Relaxed structures: Hf5Zr2NbN8

The amount of O in Hf5Zr2NbN8 was varied, by putting it in place of one N atom (site 4 of 8) in cells of 32 and 16 atoms. In each cell the atoms and the lattice relaxed.

Hf5Zr2NbN8 (Pm), relaxed in r2SCAN (VASP):
{"group": "Pm", "cell": {"a": 6.399, "b": 3.198, "c": 9.589, "beta": 109.46}, "sites": [["Hf", "1a", 0.2577, 0, 0.5042], ["Hf", "1a", 0.5034, 0, 0.9948], ["Hf", "1a", 0.9941, 0, 0.9965], ["Hf", "1b", 0.1228, 0.5, 0.7494], ["Hf", "1b", 0.8736, 0.5, 0.251], ["N", "1a", 0.1176, 0, 0.251], ["N", "1a", 0.3635, 0, 0.7482], ["N", "1a", 0.6313, 0, 0.246], ["N", "1a", 0.8886, 0, 0.7539], ["N", "1b", 0.0075, 0.5, 0.5012], ["N", "1b", 0.2481, 0.5, 0.9947], ["N", "1b", 0.4888, 0.5, 0.4997], ["N", "1b", 0.7543, 0.5, 0.0051], ["Nb", "1b", 0.6281, 0.5, 0.7502], ["Zr", "1a", 0.743, 0, 0.5042], ["Zr", "1b", 0.3775, 0.5, 0.2497]]}

O substituting for N (site 4 of 8) in Hf5Zr2NbN8 (Pm), 6.25% O, relaxed in PBEsol (VASP):
32
Lattice="0 6.3506 0 6.3744 -3.1753 -0.0022 -3.1841 0 -8.9763" pbc="T T T"
Hf 3.13 0.049 -8.96
Hf 3.13 3.127 -8.96
Hf 0.071 -0.057 -8.942
O -1.581 1.588 -8.928
Hf 0.071 3.232 -8.942
N -1.591 4.763 -8.935
Nb 1.568 -1.588 -6.752
N 3.233 -0.021 -6.769
N 3.233 3.197 -6.769
N -0.036 0.023 -6.728
Hf -1.594 1.588 -6.659
Nb 1.639 1.588 -6.719
N -0.036 3.153 -6.728
Hf -1.597 4.763 -6.729
Hf 0.024 -0.014 -4.513
Zr 3.155 0.007 -4.517
N -1.557 1.588 -4.495
N 1.541 1.588 -4.502
Hf 0.024 3.19 -4.513
Zr 3.155 3.168 -4.517
N -1.557 4.763 -4.501
N 1.556 4.763 -4.501
Hf 4.775 -1.588 -2.263
Zr 1.597 1.588 -2.308
Hf 4.78 1.588 -2.256
N -0.036 0.007 -2.249
N 3.222 0.008 -2.21
N -0.036 3.168 -2.249
N 3.222 3.167 -2.21
Zr 1.6 4.763 -2.237
N 4.818 -1.588 -0.04
N 4.754 1.588 -0.008

O substituting for N (site 4 of 8) in Hf5Zr2NbN8 (Pm), 12.5% O, relaxed in PBEsol (VASP):
16
Lattice="0 -3.1754 0 -6.3749 0 -0.0045 -3.1939 0 -8.9945" pbc="T T T"
Hf -6.263 0 -8.957
Hf -3.304 0 -8.978
O -7.971 -1.588 -8.939
Nb -4.779 -1.588 -6.775
N -3.131 0 -6.786
Hf -7.979 -1.588 -6.666
N -6.435 0 -6.747
N -7.934 -1.588 -4.513
N -4.833 -1.588 -4.527
Hf -6.351 0 -4.517
Zr -3.225 0 -4.509
Zr -4.777 -1.588 -2.311
Hf -1.603 -1.588 -2.277
N -6.407 0 -2.249
N -3.163 0 -2.196
N -1.59 -1.588 -0.041

O substituting for N (site 4 of 8) in Hf5Zr2NbN8 (Pm), 12.5% O, relaxed in r2SCAN (VASP):
16
Lattice="0 -3.1877 0 -6.4235 0 -0.0121 -3.2289 0 -9.0826" pbc="T T T"
O -8.042 -1.594 -9.02
Hf -6.289 0 -9.016
Hf -3.358 0 -9.047
Nb -4.83 -1.594 -6.894
N -3.133 0 -6.852
N -6.532 0 -6.803
Hf -8.053 -1.594 -6.719
N -7.989 -1.594 -4.577
N -4.896 -1.594 -4.606
Hf -6.389 0 -4.562
Zr -3.274 0 -4.524
Zr -4.8 -1.594 -2.362
Hf -1.629 -1.594 -2.319
N -6.461 0 -2.265
N -3.184 0 -2.173
N -1.591 -1.594 -0.1
